Monoclinic Li2AgAsSeS3 from first principles

Li2AgAsSeS3 was built from Li2AgAsS4 (I-42m) by replacing 25% of the S by Se in an ordered pattern.

Method
PBEsol: plane-wave DFT (VASP), gave the structure
HSE06: hybrid DFT (VASP), relaxed for itself
PET-MAD-S 1.6: machine-learned potential, relaxed for itself

Computing times, on virtual CPUs of a shared Intel Xeon server
Method | k-points | One run
PBEsol (VASP) | 6×6×6 | 4.1 min on 1 CPU
MVS (VASP) | 6×6×6 | 8.4 min on 1 CPU
HSE06 (VASP) | 3×3×3 | 1.9 min on 16 CPUs
PET-MAD-S 1.6 | n/a | under 1 s on 1 CPU
One run is the wall time to compute the 8-atom cell from scratch, at fixed geometry with those k-points, plus any analysis of its bands, orbitals and charges, which differs between methods. Semilocal runs correct the energies, forces and stresses of HSE06 (VASP) for a coarse k-mesh, and a single run's time leaves them out.

The formation energy's elemental references include the S8 molecule. The HSE06 k-mesh is coarse, which can put its gap about 0.05 eV off.

Structure
{"space_group": "Cm (No. 8)", "abc_angstrom": [7.997, 7.9, 6.632], "angles": [90, 126.62, 90], "sites": [["Li", "4b", 0.0108, 0.2671, 0.5122], ["Se", "2a", 0.8589, 0, 0.2651], ["S", "4b", 0.3768, 0.2229, 0.7489], ["S", "2a", 0.3823, 0, 0.2302], ["As", "2a", 0.4933, 0, 0.9977], ["Ag", "2a", 0.9904, 0, 0.9849]]}

Properties
Band gap (eV): PBEsol gives 1.14, HSE06 gives 2.45
Formation energy (eV/atom): PBEsol gives −0.551, HSE06 gives −0.652, PET-MAD-S 1.6 gives −0.680
Volume per atom (Å³): PBEsol gives 21.02, HSE06 gives 21.72, PET-MAD-S 1.6 gives 21.60
Bulk modulus (GPa): PBEsol gives 39, PET-MAD-S 1.6 gives 38
Harmonic-mean hole mass (m_e): PBEsol gives 1.34, HSE06 gives 1.28

In PBEsol the gap is indirect; the valence edge is mainly S p and Ag d; the conduction edge is mainly S p and As s. The hybrid DD-RSH-CAM in the program VASP has no result, as it needs a permittivity, and no sound one was reached.

Stability
At 0 K, PBEsol finds no imaginary vibration at the zone centre.